Relaxed structures: NaAlSe2

In NaAlSe2, a fraction x of the Al atoms was replaced by Ga. Every composition used one cell of 8 atoms with 2 of these sites, and the atoms and the lattice relaxed.

Na2AlGaSe4 (I-4), relaxed in PBEsol (our DFT code):
{"group": "I-4", "cell": {"a": 6.65, "c": 9.368}, "sites": [["Al", "2b", 0, 0, 0.5], ["Ga", "2d", 0, 0.5, 0.75], ["Na", "2a", 0, 0, 0], ["Na", "2c", 0, 0.5, 0.25], ["Se", "8g", 0.191, 0.7495, 0.6224]]}

Na2AlGaSe4 (I-4), relaxed in r2SCAN-L (VASP):
{"group": "I-4", "cell": {"a": 6.614, "c": 9.463}, "sites": [["Al", "2b", 0, 0, 0.5], ["Ga", "2d", 0, 0.5, 0.75], ["Na", "2a", 0, 0, 0], ["Na", "2c", 0, 0.5, 0.25], ["Se", "8g", 0.1926, 0.7509, 0.6225]]}

NaGaSe2 (I-42d), relaxed in r2SCAN-L (VASP):
{"group": "I-42d", "cell": {"a": 6.631, "c": 9.487}, "sites": [["Ga", "4b", 0, 0, 0.5], ["Na", "4a", 0, 0, 0], ["Se", "8d", 0.1947, 0.75, 0.625]]}
